Relaxed structures: TiNb3

Films of TiNb3 with (110) faces were cut to different thicknesses. Each has the bulk's composition, and bare surfaces. The in-plane lattice was held at the bulk's, and all atoms relaxed.

The (110) surface of TiNb3 (Fm-3m), 4.6 Å film, relaxed in r2SCAN:
8
Lattice="4.647 0 0 0 6.5719 0 0 0 15.2999" pbc="T T F"
Nb 0 1.645 6.554
Ti 2.324 3.286 6.613
Nb 0 4.926 6.554
Nb 2.324 0 6.665
Nb 0 3.286 8.635
Ti 0 0 8.687
Nb 2.324 1.641 8.745
Nb 2.324 4.931 8.745

The (110) surface of TiNb3 (Fm-3m), 4.6 Å film, relaxed in PBEsol:
8
Lattice="4.5997 0 0 0 6.505 0 0 0 15.2999" pbc="T T F"
Nb 0 1.623 6.576
Ti 2.3 3.252 6.602
Nb 0 4.882 6.576
Nb 2.3 0 6.65
Nb 0 3.252 8.65
Ti 0 0 8.698
Nb 2.3 1.63 8.724
Nb 2.3 4.875 8.724

The (110) surface of TiNb3 (Fm-3m), 4.6 Å film, relaxed in r2SCAN+SOC:
8
Lattice="4.6471 0 0 0 6.572 0 0 0 15.2999" pbc="T T F"
Nb 0 1.646 6.554
Ti 2.324 3.286 6.613
Nb 0 4.926 6.554
Nb 2.324 0 6.665
Nb 0 3.286 8.635
Ti 0 0 8.686
Nb 2.324 1.64 8.746
Nb 2.324 4.932 8.746

The (110) surface of TiNb3 (Fm-3m), 9.2 Å film, relaxed in r2SCAN:
16
Lattice="4.647 0 0 0 6.5719 0 0 0 19.8996" pbc="T T F"
Ti 2.324 3.286 6.494
Nb 2.324 0 6.649
Nb 0 1.657 6.579
Nb 0 4.915 6.579
Ti 0 0 8.774
Nb 2.324 1.621 8.768
Nb 0 3.286 8.797
Nb 2.324 4.951 8.768
Nb 2.324 0 11.103
Nb 0 1.665 11.131
Ti 2.324 3.286 11.126
Nb 0 4.907 11.131
Nb 2.324 1.629 13.32
Nb 0 3.286 13.251
Nb 2.324 4.943 13.32
Ti 0 0 13.406

The (110) surface of TiNb3 (Fm-3m), 9.2 Å film, relaxed in PBEsol:
16
Lattice="4.5997 0 0 0 6.505 0 0 0 19.8996" pbc="T T F"
Ti 2.3 3.252 6.523
Nb 0 1.634 6.602
Nb 0 4.871 6.602
Nb 2.3 0 6.66
Ti 0 0 8.787
Nb 2.3 1.613 8.782
Nb 0 3.252 8.806
Nb 2.3 4.892 8.782
Nb 2.3 0 11.094
Nb 0 1.639 11.117
Ti 2.3 3.252 11.113
Nb 0 4.866 11.117
Nb 0 3.252 13.239
Nb 2.3 1.618 13.298
Nb 2.3 4.887 13.298
Ti 0 0 13.377

The (110) surface of TiNb3 (Fm-3m), 9.2 Å film, relaxed in r2SCAN+SOC:
16
Lattice="4.6471 0 0 0 6.572 0 0 0 19.8996" pbc="T T F"
Ti 2.324 3.286 6.495
Nb 2.324 0 6.648
Nb 0 1.657 6.579
Nb 0 4.915 6.579
Ti 0 0 8.775
Nb 2.324 1.621 8.769
Nb 0 3.286 8.797
Nb 2.324 4.951 8.769
Nb 2.324 0 11.102
Nb 0 1.665 11.131
Ti 2.324 3.286 11.125
Nb 0 4.907 11.131
Nb 2.324 1.629 13.321
Nb 0 3.286 13.251
Nb 2.324 4.943 13.321
Ti 0 0 13.404

The (110) surface of TiNb3 (Fm-3m), 13.8 Å film, relaxed in r2SCAN:
24
Lattice="4.647 0 0 0 6.5719 0 0 0 24.4993" pbc="T T F"
Ti 2.324 3.286 6.497
Nb 2.324 0 6.621
Nb 0 1.658 6.553
Nb 0 4.914 6.553
Ti 0 0 8.732
Nb 2.324 1.629 8.757
Nb 0 3.286 8.767
Nb 2.324 4.943 8.757
Nb 2.324 0 11.098
Nb 0 1.65 11.103
Ti 2.324 3.286 11.056
Nb 0 4.922 11.103
Ti 0 0 13.444
Nb 2.324 1.636 13.396
Nb 0 3.286 13.402
Nb 2.324 4.936 13.396
Nb 2.324 0 15.733
Nb 0 1.657 15.742
Nb 0 4.914 15.742
Ti 2.324 3.286 15.768
Nb 2.324 1.628 17.946
Nb 0 3.286 17.878
Nb 2.324 4.944 17.946
Ti 0 0 18.003

The (110) surface of TiNb3 (Fm-3m), 13.8 Å film, relaxed in PBEsol:
24
Lattice="4.5997 0 0 0 6.505 0 0 0 24.4993" pbc="T T F"
Nb 0 1.631 6.61
Ti 2.3 3.252 6.55
Nb 0 4.874 6.61
Nb 2.3 0 6.658
Ti 0 0 8.777
Nb 2.3 1.617 8.791
Nb 0 3.252 8.803
Nb 2.3 4.888 8.791
Nb 2.3 0 11.109
Nb 0 1.631 11.11
Ti 2.3 3.252 11.08
Nb 0 4.874 11.11
Ti 0 0 13.419
Nb 2.3 1.622 13.389
Nb 0 3.252 13.39
Nb 2.3 4.883 13.389
Nb 2.3 0 15.696
Nb 0 1.635 15.708
Ti 2.3 3.252 15.722
Nb 0 4.87 15.708
Nb 0 3.252 17.841
Ti 0 0 17.949
Nb 2.3 1.621 17.889
Nb 2.3 4.884 17.889

The (110) surface of TiNb3 (Fm-3m), 13.8 Å film, relaxed in r2SCAN+SOC:
24
Lattice="4.6471 0 0 0 6.572 0 0 0 24.4993" pbc="T T F"
Ti 2.324 3.286 6.498
Nb 2.324 0 6.621
Nb 0 1.659 6.553
Nb 0 4.913 6.553
Ti 0 0 8.732
Nb 2.324 1.628 8.758
Nb 0 3.286 8.767
Nb 2.324 4.944 8.758
Nb 2.324 0 11.097
Nb 0 1.65 11.103
Ti 2.324 3.286 11.056
Nb 0 4.922 11.103
Ti 0 0 13.443
Nb 2.324 1.636 13.397
Nb 0 3.286 13.402
Nb 2.324 4.936 13.397
Nb 2.324 0 15.732
Nb 0 1.658 15.742
Nb 0 4.914 15.742
Ti 2.324 3.286 15.767
Nb 2.324 1.627 17.947
Nb 0 3.286 17.878
Nb 2.324 4.945 17.947
Ti 0 0 18.002

The (110) surface of TiNb3 (Fm-3m), 18.4 Å film, relaxed in r2SCAN:
32
Lattice="4.647 0 0 0 6.5719 0 0 0 29.099" pbc="T T F"
Nb 0 1.641 6.526
Ti 2.324 3.286 6.471
Nb 0 4.931 6.526
Nb 2.324 0 6.586
Ti 0 0 8.718
Nb 2.324 1.63 8.725
Nb 0 3.286 8.734
Nb 2.324 4.942 8.725
Ti 2.324 3.286 11.041
Nb 2.324 0 11.07
Nb 0 1.651 11.074
Nb 0 4.921 11.074
Ti 0 0 13.409
Nb 2.324 1.635 13.4
Nb 0 3.286 13.374
Nb 2.324 4.937 13.4
Nb 2.324 0 15.725
Nb 0 1.651 15.699
Ti 2.324 3.286 15.69
Nb 0 4.921 15.699
Nb 2.324 1.635 18.025
Nb 0 3.286 18.029
Nb 2.324 4.937 18.025
Ti 0 0 18.058
Nb 2.324 0 20.365
Nb 0 1.656 20.374
Ti 2.324 3.286 20.381
Nb 0 4.916 20.374
Nb 0 3.286 22.513
Ti 0 0 22.628
Nb 2.324 1.645 22.573
Nb 2.324 4.927 22.573

The (110) surface of TiNb3 (Fm-3m), 18.4 Å film, relaxed in PBEsol:
32
Lattice="4.5997 0 0 0 6.505 0 0 0 29.099" pbc="T T F"
Ti 2.3 3.252 6.55
Nb 0 1.62 6.605
Nb 0 4.885 6.605
Nb 2.3 0 6.653
Ti 0 0 8.786
Nb 2.3 1.62 8.787
Nb 0 3.252 8.794
Nb 2.3 4.885 8.787
Nb 2.3 0 11.106
Nb 0 1.629 11.108
Ti 2.3 3.252 11.084
Nb 0 4.876 11.108
Ti 0 0 13.421
Nb 2.3 1.618 13.41
Nb 0 3.252 13.385
Nb 2.3 4.887 13.41
Nb 2.3 0 15.714
Nb 0 1.635 15.689
Ti 2.3 3.252 15.678
Nb 0 4.87 15.689
Ti 0 0 18.015
Nb 2.3 1.623 17.991
Nb 0 3.252 17.993
Nb 2.3 4.882 17.991
Nb 2.3 0 20.305
Nb 0 1.633 20.312
Ti 2.3 3.252 20.313
Nb 0 4.872 20.312
Nb 0 3.252 22.446
Ti 0 0 22.549
Nb 2.3 1.633 22.494
Nb 2.3 4.872 22.494

The (110) surface of TiNb3 (Fm-3m), 18.4 Å film, relaxed in r2SCAN+SOC:
32
Lattice="4.6471 0 0 0 6.572 0 0 0 29.099" pbc="T T F"
Nb 0 1.641 6.525
Ti 2.324 3.286 6.471
Nb 0 4.931 6.525
Nb 2.324 0 6.586
Ti 0 0 8.717
Nb 2.324 1.629 8.725
Nb 0 3.286 8.734
Nb 2.324 4.943 8.725
Ti 2.324 3.286 11.04
Nb 2.324 0 11.069
Nb 0 1.651 11.074
Nb 0 4.921 11.074
Ti 0 0 13.408
Nb 2.324 1.635 13.4
Nb 0 3.286 13.375
Nb 2.324 4.937 13.4
Nb 2.324 0 15.724
Nb 0 1.651 15.699
Ti 2.324 3.286 15.691
Nb 0 4.921 15.699
Nb 2.324 1.635 18.025
Nb 0 3.286 18.03
Nb 2.324 4.937 18.025
Ti 0 0 18.059
Nb 2.324 0 20.365
Nb 0 1.657 20.374
Ti 2.324 3.286 20.382
Nb 0 4.915 20.374
Nb 0 3.286 22.513
Ti 0 0 22.628
Nb 2.324 1.645 22.574
Nb 2.324 4.927 22.574
